Relaxed structures: AlSb

Biaxial strain was applied to AlSb in the (10-10) plane. Positive strain is tensile. The atoms and the rest of the lattice relaxed, so that the only stress is the imposed one.

AlSb (P63mc), -2% biaxial strain in the (10-10) plane, relaxed in PBE (VASP):
{"group": "Cmc2_1", "cell": {"a": 4.306, "b": 7.71, "c": 7.089}, "sites": [["Al", "4a", 0, 0.3326, 0.0008], ["Sb", "4a", 0, 0.3378, 0.6241]]}

AlSb (P63mc), -1% biaxial strain in the (10-10) plane, relaxed in PBE (VASP):
{"group": "Cmc2_1", "cell": {"a": 4.35, "b": 7.659, "c": 7.161}, "sites": [["Al", "4a", 0, 0.333, 0.0001], ["Sb", "4a", 0, 0.3355, 0.6248]]}

AlSb (P63mc), +1% biaxial strain in the (10-10) plane, relaxed in PBE (VASP):
{"group": "Cmc2_1", "cell": {"a": 4.438, "b": 7.565, "c": 7.306}, "sites": [["Al", "4a", 0, 0.3335, 0.999], ["Sb", "4a", 0, 0.3314, 0.6259]]}

AlSb (P63mc), +2% biaxial strain in the (10-10) plane, relaxed in PBE (VASP):
{"group": "Cmc2_1", "cell": {"a": 4.482, "b": 7.522, "c": 7.378}, "sites": [["Al", "4a", 0, 0.3336, 0.5014], ["Sb", "4a", 0, 0.3296, 0.8737]]}

AlSb (P63mc), +2% biaxial strain in the (10-10) plane, other dimensions held, relaxed in PBE (VASP):
{"group": "Cmc2_1", "cell": {"a": 4.482, "b": 7.611, "c": 7.378}, "sites": [["Al", "4a", 0, 0.3335, 0.501], ["Sb", "4a", 0, 0.3312, 0.8741]]}
